Relaxed structures: Bi8Te9

Biaxial strain was applied to Bi8Te9 in the (0001) plane. Positive strain is tensile. The atoms and the rest of the lattice relaxed, so that the only stress is the imposed one.

Bi8Te9 (R-3m), relaxed in PBE+D3(BJ) (VASP):
{"group": "R-3m", "cell": {"a": 4.411, "c": 102.029}, "sites": [["Bi", "6c", 0, 0, 0.1177], ["Bi", "6c", 0, 0, 0.1749], ["Bi", "6c", 0, 0, 0.353], ["Bi", "6c", 0, 0, 0.4117], ["Te", "3a", 0, 0, 0], ["Te", "6c", 0, 0, 0.0616], ["Te", "6c", 0, 0, 0.2352], ["Te", "6c", 0, 0, 0.2968], ["Te", "6c", 0, 0, 0.468]]}

Bi8Te9 (R-3m), relaxed in PBE+D4 (CP2K):
{"group": "R-3m", "cell": {"a": 4.431, "c": 102.454}, "sites": [["Bi", "6c", 0, 0, 0.1177], ["Bi", "6c", 0, 0, 0.1749], ["Bi", "6c", 0, 0, 0.3529], ["Bi", "6c", 0, 0, 0.4119], ["Te", "3a", 0, 0, 0], ["Te", "6c", 0, 0, 0.0617], ["Te", "6c", 0, 0, 0.2351], ["Te", "6c", 0, 0, 0.2968], ["Te", "6c", 0, 0, 0.468]]}

Bi8Te9 (R-3m), +0.75% biaxial strain in the (0001) plane, relaxed in PBE+D3(BJ) (VASP):
{"group": "R-3m", "cell": {"a": 4.444, "c": 101.173}, "sites": [["Bi", "6c", 0, 0, 0.1177], ["Bi", "6c", 0, 0, 0.1749], ["Bi", "6c", 0, 0, 0.353], ["Bi", "6c", 0, 0, 0.4117], ["Te", "3a", 0, 0, 0], ["Te", "6c", 0, 0, 0.0615], ["Te", "6c", 0, 0, 0.2352], ["Te", "6c", 0, 0, 0.2968], ["Te", "6c", 0, 0, 0.468]]}

Bi8Te9 (R-3m), +0.75% biaxial strain in the (0001) plane, relaxed in PBE+D4 (CP2K):
{"group": "R-3m", "cell": {"a": 4.464, "c": 101.572}, "sites": [["Bi", "6c", 0, 0, 0.1177], ["Bi", "6c", 0, 0, 0.1749], ["Bi", "6c", 0, 0, 0.3529], ["Bi", "6c", 0, 0, 0.4119], ["Te", "3a", 0, 0, 0], ["Te", "6c", 0, 0, 0.0616], ["Te", "6c", 0, 0, 0.2351], ["Te", "6c", 0, 0, 0.2968], ["Te", "6c", 0, 0, 0.468]]}

Bi8Te9 (R-3m), +1.5% biaxial strain in the (0001) plane, relaxed in PBE+D3(BJ) (VASP):
{"group": "R-3m", "cell": {"a": 4.478, "c": 100.311}, "sites": [["Bi", "6c", 0, 0, 0.1177], ["Bi", "6c", 0, 0, 0.1749], ["Bi", "6c", 0, 0, 0.3531], ["Bi", "6c", 0, 0, 0.4116], ["Te", "3a", 0, 0, 0], ["Te", "6c", 0, 0, 0.0615], ["Te", "6c", 0, 0, 0.2352], ["Te", "6c", 0, 0, 0.2967], ["Te", "6c", 0, 0, 0.468]]}

Bi8Te9 (R-3m), +1.5% biaxial strain in the (0001) plane, relaxed in PBE+D4 (CP2K):
{"group": "R-3m", "cell": {"a": 4.498, "c": 100.72}, "sites": [["Bi", "6c", 0, 0, 0.1177], ["Bi", "6c", 0, 0, 0.1749], ["Bi", "6c", 0, 0, 0.3529], ["Bi", "6c", 0, 0, 0.4118], ["Te", "3a", 0, 0, 0], ["Te", "6c", 0, 0, 0.0616], ["Te", "6c", 0, 0, 0.2351], ["Te", "6c", 0, 0, 0.2968], ["Te", "6c", 0, 0, 0.468]]}

Bi8Te9 (R-3m), +2.25% biaxial strain in the (0001) plane, relaxed in PBE+D3(BJ) (VASP):
{"group": "R-3m", "cell": {"a": 4.511, "c": 99.455}, "sites": [["Bi", "6c", 0, 0, 0.1177], ["Bi", "6c", 0, 0, 0.1749], ["Bi", "6c", 0, 0, 0.3531], ["Bi", "6c", 0, 0, 0.4116], ["Te", "3a", 0, 0, 0], ["Te", "6c", 0, 0, 0.0615], ["Te", "6c", 0, 0, 0.2352], ["Te", "6c", 0, 0, 0.2967], ["Te", "6c", 0, 0, 0.468]]}

Bi8Te9 (R-3m), +2.25% biaxial strain in the (0001) plane, relaxed in PBE+D4 (CP2K):
{"group": "R-3m", "cell": {"a": 4.531, "c": 99.875}, "sites": [["Bi", "6c", 0, 0, 0.1176], ["Bi", "6c", 0, 0, 0.1749], ["Bi", "6c", 0, 0, 0.353], ["Bi", "6c", 0, 0, 0.4118], ["Te", "3a", 0, 0, 0], ["Te", "6c", 0, 0, 0.0615], ["Te", "6c", 0, 0, 0.2352], ["Te", "6c", 0, 0, 0.2967], ["Te", "6c", 0, 0, 0.468]]}

Bi8Te9 (R-3m), +2.25% biaxial strain in the (0001) plane, other dimensions held, relaxed in PBE+D3(BJ) (VASP):
{"group": "R-3m", "cell": {"a": 4.511, "c": 102.031}, "sites": [["Bi", "6c", 0, 0, 0.1176], ["Bi", "6c", 0, 0, 0.1748], ["Bi", "6c", 0, 0, 0.3529], ["Bi", "6c", 0, 0, 0.4119], ["Te", "3a", 0, 0, 0], ["Te", "6c", 0, 0, 0.0621], ["Te", "6c", 0, 0, 0.2351], ["Te", "6c", 0, 0, 0.2972], ["Te", "6c", 0, 0, 0.4676]]}

Bi8Te9 (R-3m), +2.25% biaxial strain in the (0001) plane, other dimensions held, relaxed in PBE+D4 (CP2K):
{"group": "R-3m", "cell": {"a": 4.531, "c": 102.434}, "sites": [["Bi", "6c", 0, 0, 0.1177], ["Bi", "6c", 0, 0, 0.1748], ["Bi", "6c", 0, 0, 0.3527], ["Bi", "6c", 0, 0, 0.4122], ["Te", "3a", 0, 0, 0], ["Te", "6c", 0, 0, 0.0623], ["Te", "6c", 0, 0, 0.2349], ["Te", "6c", 0, 0, 0.2973], ["Te", "6c", 0, 0, 0.4677]]}
